Relaxed structures: ScCdInO4

One point defect at a time was put into ScCdInO4: In-on-Sc antisite; Cd vacancy; Sc-on-Cd antisite. The perfect cell has 28 atoms. Its lattice was held, and the atoms relaxed.

A neutral In-on-Sc antisite in ScCdInO4 (Imma), 28-atom cell, relaxed in PBE (VASP):
{"group": "P2/m", "cell": {"a": 6.473, "b": 6.545, "c": 9.245, "beta": 90.0}, "sites": [["Cd", "2m", 0.2517, 0, 0.8759], ["Cd", "2n", 0.2497, 0.5, 0.6205], ["In", "1e", 0.5, 0.5, 0], ["In", "4o", 0.2472, 0.2493, 0.251], ["O", "2m", 0.0219, 0, 0.2689], ["O", "2m", 0.4748, 0, 0.2682], ["O", "2n", 0.0208, 0.5, 0.2323], ["O", "2n", 0.4719, 0.5, 0.2382], ["O", "4o", 0.2433, 0.2786, 0.0122], ["O", "4o", 0.2497, 0.2148, 0.4905], ["Sc", "1b", 0, 0.5, 0], ["Sc", "1c", 0, 0, 0.5], ["Sc", "1g", 0.5, 0, 0.5]]}

A neutral Cd vacancy in ScCdInO4 (Imma), 28-atom cell, spin-polarized, relaxed in PBE (VASP):
27
Lattice="-6.4735 0 0 0 -6.5448 0 0 0 9.2449" pbc="T T T"
In 0 -3.245 0.011
In 0 -0.027 0.011
O -5.123 -4.909 0.195
O -1.351 -4.909 0.195
Cd -3.237 -1.636 1.152
O 0 -6.317 2.249
O 0 -3.5 2.249
Sc -4.864 -4.909 2.34
Sc -1.61 -4.909 2.34
O -3.237 -6.312 2.388
O -3.237 -3.505 2.388
Cd 0 -1.636 3.43
O -4.693 -4.909 4.479
O -1.781 -4.909 4.479
In -3.237 -3.261 4.612
In -3.237 -0.012 4.612
O -4.713 -1.636 4.758
O -1.76 -1.636 4.758
Cd 0 -4.909 5.827
O -3.237 -2.89 6.794
O -3.237 -0.382 6.794
Sc -4.904 -1.636 6.927
Sc -1.569 -1.636 6.927
O 0 -3.047 7.017
O 0 -0.226 7.017
O -5.024 -1.636 9.088
O -1.449 -1.636 9.088

A neutral Sc-on-Cd antisite in ScCdInO4 (Imma), 28-atom cell, relaxed in PBE (VASP):
28
Lattice="-6.4735 0 0 0 -6.5448 0 0 0 9.2449" pbc="T T T"
O -4.896 -4.909 0.041
O -1.577 -4.909 0.041
Cd -3.237 -1.636 1.191
O 0 -6.295 2.164
O 0 -3.522 2.164
Sc -4.844 -4.909 2.31
Sc -1.63 -4.909 2.31
O -3.237 -6.301 2.376
O -3.237 -3.516 2.376
Cd 0 -1.636 3.453
O -4.699 -4.909 4.436
O -1.775 -4.909 4.436
In -3.237 -3.273 4.619
In -3.237 0 4.619
O -4.683 -1.636 4.848
O -1.791 -1.636 4.848
Cd 0 -4.909 5.767
O -3.237 -3.17 6.986
O 0 -3.034 7.026
Sc -4.871 -1.636 6.96
Sc -1.602 -1.636 6.96
O 0 -0.238 7.026
O -3.237 -0.102 6.986
Sc -3.237 -4.909 8.093
O -5.006 -1.636 9.079
O -1.468 -1.636 9.079
In 0 -3.266 9.239
In 0 -0.006 9.239
